Relaxed structures: Pb6Se5Te

Films of Pb6Se5Te with (10-10) faces were cut to different thicknesses. Each has the bulk's composition, and bare surfaces. Indices refer to the conventional cell of the ordered crystal (P-3m1). On the cubic axes of the simpler crystal in which Se and Te aren't told apart, (10-10) is of the type {211}. The in-plane lattice was held at the bulk's, and all atoms relaxed.

The (10-10) surface of Pb6Se5Te (P-3m1), 3.8 Å film, relaxed in r2SCAN (VASP):
12
Lattice="4.411 0 0 0 21.6079 0 0 0 15.5142" pbc="T T F"
Pb 2.205 5.298 5.869
Pb 0 9.452 6.103
Se 0 3.397 6.418
Se 0 6.954 7.042
Pb 0 19.833 6.992
Se 2.205 0 7.757
Te 2.205 10.804 7.757
Pb 0 1.775 8.522
Se 0 14.654 8.473
Se 0 18.211 9.096
Pb 0 12.156 9.412
Pb 2.205 16.31 9.646

The (10-10) surface of Pb6Se5Te (P-3m1), 3.8 Å film, relaxed in PBEsol (VASP):
12
Lattice="4.3546 0 0 0 21.3436 0 0 0 15.5142" pbc="T T F"
Pb 2.177 5.236 5.763
Pb 0 9.335 6.112
Se 0 3.335 6.264
Se 0 6.821 7.001
Pb 0 19.543 7.086
Se 2.177 0 7.757
Te 2.177 10.672 7.757
Pb 0 1.801 8.428
Se 0 14.522 8.513
Se 0 18.009 9.25
Pb 0 12.009 9.402
Pb 2.177 16.108 9.752

The (10-10) surface of Pb6Se5Te (P-3m1), 7.5 Å film, relaxed in r2SCAN (VASP):
24
Lattice="4.411 0 0 0 21.6079 0 0 0 19.2855" pbc="T T F"
Se 0 3.722 6.356
Se 0 14.668 6.423
Pb 0 8.527 6.884
Pb 0 19.574 7.023
Pb 2.205 5.158 7.39
Te 2.205 10.402 7.549
Pb 2.205 16.117 7.453
Se 2.205 21.172 7.751
Pb 0 1.922 8.636
Pb 0 12.892 8.69
Se 0 7.131 9.414
Se 0 18.074 9.457
Se 2.205 3.534 9.829
Se 2.205 14.477 9.871
Pb 2.205 8.716 10.595
Pb 2.205 19.686 10.65
Se 0 0.436 11.534
Te 0 11.206 11.737
Pb 0 5.491 11.833
Pb 0 16.45 11.896
Pb 2.205 2.034 12.262
Pb 2.205 13.081 12.402
Se 2.205 6.94 12.863
Se 2.205 17.886 12.929

The (10-10) surface of Pb6Se5Te (P-3m1), 7.5 Å film, relaxed in PBEsol (VASP):
24
Lattice="4.3546 0 0 0 21.3436 0 0 0 19.2855" pbc="T T F"
Se 0 3.805 6.34
Se 0 14.657 6.404
Pb 0 8.426 6.995
Pb 0 19.317 7.128
Pb 2.177 5.239 7.389
Pb 2.177 16.089 7.47
Te 2.177 10.271 7.777
Se 2.177 20.911 7.911
Pb 0 1.945 8.575
Pb 0 12.812 8.616
Se 0 6.965 9.457
Se 0 17.789 9.516
Se 2.177 3.554 9.77
Se 2.177 14.378 9.828
Pb 2.177 8.531 10.669
Pb 2.177 19.399 10.71
Se 0 0.433 11.375
Te 0 11.073 11.508
Pb 0 5.255 11.815
Pb 0 16.105 11.896
Pb 2.177 2.027 12.157
Pb 2.177 12.918 12.29
Se 2.177 6.686 12.882
Se 2.177 17.538 12.945

The (10-10) surface of Pb6Se5Te (P-3m1), 11.3 Å film, relaxed in r2SCAN (VASP):
36
Lattice="4.411 0 0 0 21.6079 0 0 0 23.0568" pbc="T T F"
Se 0 3.473 6.528
Se 0 14.487 6.523
Pb 0 8.612 6.748
Pb 0 19.766 6.921
Pb 2.205 5.036 7.459
Te 2.205 10.55 7.463
Pb 2.205 16.012 7.516
Se 2.205 21.392 7.764
Pb 0 12.858 8.827
Pb 0 1.91 8.877
Se 0 7.112 9.103
Se 0 18.099 9.142
Se 2.205 3.675 10.084
Se 2.205 14.548 10.093
Pb 2.205 8.906 10.246
Pb 2.205 19.865 10.386
Se 0 0 11.528
Pb 0 5.346 11.52
Te 0 10.804 11.528
Pb 0 16.261 11.537
Pb 2.205 1.743 12.671
Pb 2.205 12.702 12.811
Se 2.205 7.06 12.964
Se 2.205 17.933 12.973
Se 0 3.509 13.915
Se 0 14.496 13.953
Pb 0 8.75 14.23
Pb 0 19.698 14.18
Se 2.205 0.216 15.293
Pb 2.205 5.596 15.541
Te 2.205 11.058 15.594
Pb 2.205 16.572 15.598
Pb 0 1.842 16.136
Pb 0 12.996 16.309
Se 0 7.121 16.534
Se 0 18.135 16.529

The (10-10) surface of Pb6Se5Te (P-3m1), 11.3 Å film, relaxed in PBEsol (VASP):
36
Lattice="4.3546 0 0 0 21.3436 0 0 0 23.0568" pbc="T T F"
Se 0 3.43 6.584
Se 0 14.304 6.593
Pb 0 8.544 6.792
Pb 0 19.527 6.96
Pb 2.177 4.997 7.518
Te 2.177 10.485 7.515
Pb 2.177 15.829 7.599
Se 2.177 21.162 7.795
Pb 0 1.865 8.923
Pb 0 12.671 8.885
Se 0 7.009 9.112
Se 0 17.85 9.169
Se 2.177 3.616 10.125
Se 2.177 14.35 10.158
Pb 2.177 8.785 10.251
Pb 2.177 19.608 10.396
Se 0 0 11.528
Pb 0 5.285 11.518
Te 0 10.672 11.528
Pb 0 16.058 11.539
Pb 2.177 1.736 12.661
Pb 2.177 12.559 12.806
Se 2.177 6.994 12.899
Se 2.177 17.728 12.931
Se 0 3.494 13.888
Se 0 14.335 13.945
Pb 0 19.478 14.134
Pb 0 8.672 14.172
Se 2.177 0.181 15.262
Pb 2.177 5.515 15.458
Te 2.177 10.859 15.541
Pb 2.177 16.347 15.539
Pb 0 1.817 16.097
Pb 0 12.8 16.265
Se 0 7.039 16.463
Se 0 17.914 16.473
